Co4Si5 (I4/mmm)

Co4Si5 was built from Co4Ni5 (I4/mmm) by replacing Ni by Si.

Structure relaxed by PBEsol in the program VASP. Relaxed separately: the machine-learned potential SevenNet-0.

Computing times, on virtual CPUs of a shared AMD EPYC server
Method | k-points | One run
PBEsol (VASP) | 11×11×11 | not given
SevenNet-0 | n/a | under 1 s on 1 CPU
PBEsol+DMFT (w2dynamics) | 10×10×10 | 6.7 min on 8 CPUs
One run is the wall time to compute the 9-atom cell from scratch, at fixed geometry with those k-points, plus any analysis of its bands, orbitals and charges, which differs between methods. DMFT's k-points and times are for primitive cells, which can have fewer atoms, and one run covers its bands and all the iterations of its loop.

The properties listed below are for a state with no moment on Co. The density of states is a broadened average over interpolated bands, and can be 20% or more from the value at the Fermi level itself.

data_Co4Si5
_symmetry_space_group_name_H-M 'I4/mmm'
_symmetry_Int_Tables_number 139
_cell_length_a 7.402
_cell_length_b 7.402
_cell_length_c 3.614
_cell_angle_alpha 90
_cell_angle_beta 90
_cell_angle_gamma 90
loop_
_atom_site_label
_atom_site_fract_x
_atom_site_fract_y
_atom_site_fract_z
Co1 0 0.3056 0
Si1 0 0 0
Si2 0.3268 0.3268 0

Property | PBEsol | SevenNet-0
Formation energy (eV/atom) | −0.201 | −0.234
Volume per atom (Å³) | 11.00 | 10.78
Bulk modulus (GPa) | n/a | 228
Density of states at E_F (states/eV per atom) | 0.44 | n/a

It has no band gap in PBEsol, and the states at the Fermi level are mainly Co d. Dynamical mean-field theory (PBEsol+DMFT in w2dynamics; U = 7.3 eV and J = 0.88 eV on Co d) describes the paramagnet at 600 K. Such results depend on U and J. The paramagnet is a Fermi liquid. It has a mass enhancement of 1.3 and no large unscreened d moment.

At 0 K, SevenNet-0 finds a vibration that is very soft or unstable.